Computed properties of La3Au4Sn2 (C2/m)

The starting structure is a calculated one from the Alexandria database (agm005604819).

Method
Our DFT code relaxed the cell in r2SCAN, with our DFT code's soft PAW datasets, plane waves to 500 eV, Gaussian smearing of 0.1 eV. A copy was also relaxed with PBEsol (our DFT code) and the machine-learned potential PET-OMat-S.

Computing times, on virtual CPUs of a shared AMD EPYC server
Method | k-points | One run
r2SCAN (our DFT code) | 7×7×4 | 72 s on 2 CPUs
r2SCAN (VASP) | 7×7×4 | not given
PBEsol (our DFT code) | 7×7×4 | 76 s on 1 CPU
r2SCAN+SOC (our DFT code) | 7×7×4 | 2.8 min on 4 CPUs
HSE06 (our DFT code) | 7×7×4 | 4 min on 8 CPUs
HSE03 (our DFT code) | 7×7×4 | 3.1 min on 8 CPUs
PET-OMat-S | n/a | under 1 s on 1 CPU
One run is the wall time to compute the 9-atom cell from scratch, at fixed geometry with those k-points, plus any analysis of its bands, orbitals and charges, which differs between methods.

The density of states is a broadened average over interpolated bands, and can be 20% or more from the value at the Fermi level itself.

Structure
The crystal is monoclinic (C2/m). Its primitive cell in POSCAR format:
La3Au4Sn2
1.0
5.7248 -2.3627 0.0454
5.7248 2.3627 0.0454
-3.6636 0 8.4528
Sn La Au
2 3 4
Direct
0.3646 0.3646 0.7022
0.6354 0.6354 0.2978
0 0 0
0.3517 0.3517 0.3173
0.6483 0.6483 0.6827
0.0816 0.0816 0.4166
0.9184 0.9184 0.5834
0.2829 0.2829 0.9469
0.7171 0.7171 0.0531

Properties
Property | Method and value
Formation energy (eV/atom) | r2SCAN gives −0.921, PBEsol gives −0.849, PET-OMat-S gives −0.847
Volume per atom (Å³) | r2SCAN gives 25.49, PBEsol gives 24.46, PET-OMat-S gives 25.73
Bulk modulus (GPa) | PBEsol gives 85, PET-OMat-S gives 72
Density of states at E_F (states/eV per atom) | r2SCAN gives 0.31, PBEsol gives 0.39
Shear modulus (GPa) | PBEsol gives 36, PET-OMat-S gives 27
Debye temperature from elasticity (K) | PBEsol gives 208, PET-OMat-S gives 181
Highest phonon at Γ (cm⁻¹) | PBEsol gives 172, PET-OMat-S gives 156

It has no band gap in r2SCAN. It has none in HSE06 or HSE03 either.

Stability
At 0 K, PBEsol finds no imaginary vibration at the zone centre.